Computed properties of W2CoRu5 (I4/mmm)

W2CoRu5 was modelled from TaCo3 (Pm-3m) by replacing 83.3% of the Co by Ru in an ordered pattern, then replacing Ta by W.

Our DFT code relaxed the cell in r2SCAN, with our DFT code's soft PAW datasets, plane waves to 500 eV, Gaussian smearing of 0.1 eV. A copy was also relaxed with the hybrid HSE06 (our DFT code), PBEsol (our DFT code) and the machine-learned potential PET-OMat-S.

Computing times, on virtual CPUs of a shared AMD EPYC server
Method | k-points | One run
r2SCAN (our DFT code) | 8×8×8 | 65 s on 1 CPU
PBEsol (our DFT code) | 8×8×8 | 46 s on 1 CPU
OFR2 (VASP) | 8×8×8 | not given
r2SCAN (our DFT code, second run) | 8×8×8 | 36 s on 1 CPU
HSE06 (our DFT code) | 7×7×7 | 70 s on 6 CPUs
HISS (our DFT code) | 7×7×7 | 74 s on 6 CPUs
PET-OMat-S | n/a | under 1 s on 1 CPU
One run is the wall time to compute the 8-atom cell from scratch, at fixed geometry with those k-points, plus any analysis of its bands, orbitals and charges, which differs between methods.

The properties listed below are for a state with no moment on Co. HSE06 tends to make a metal's bands too wide and its moments too large, so a GGA is often nearer to measurement. The density of states is a broadened average over interpolated bands, and can be 20% or more from the value at the Fermi level itself.

Property | r2SCAN | HSE06 | PBEsol | PET-OMat-S
Formation energy (eV/atom) | 0.035 | 0.082 | −0.014 | −0.006
Volume per atom (Å³) | 13.67 | 13.46 | 13.51 | 13.96
Bulk modulus (GPa) | n/a | 344 | 333 | 289
Density of states within 0.4 eV of E_F (states/eV per atom) | 0.84 | 0.62 | 0.87 | n/a
Shear modulus (GPa) | n/a | 183 | 169 | 151
Debye temperature from elasticity (K) | n/a | 498 | 479 | 455

It has no band gap in r2SCAN, and the states at the Fermi level are mainly Ru d. It has none in HSE06 or HISS either.

At 0 K, r2SCAN finds no imaginary vibration at the zone centre. In r2SCAN it is unstable against its elements.

The crystal is tetragonal (I4/mmm). Its primitive cell in POSCAR format:
W2CoRu5
1.0
3.7987 0 3.7904
0 3.7987 3.7904
-3.7987 -3.7987 0
Ru Co W
5 1 2
Direct
0 0.5 0
0.5 0 0.5
0.5 0 0
0 0.5 0.5
0 0 0.5
0.5 0.5 0
0 0 0
0.5 0.5 0.5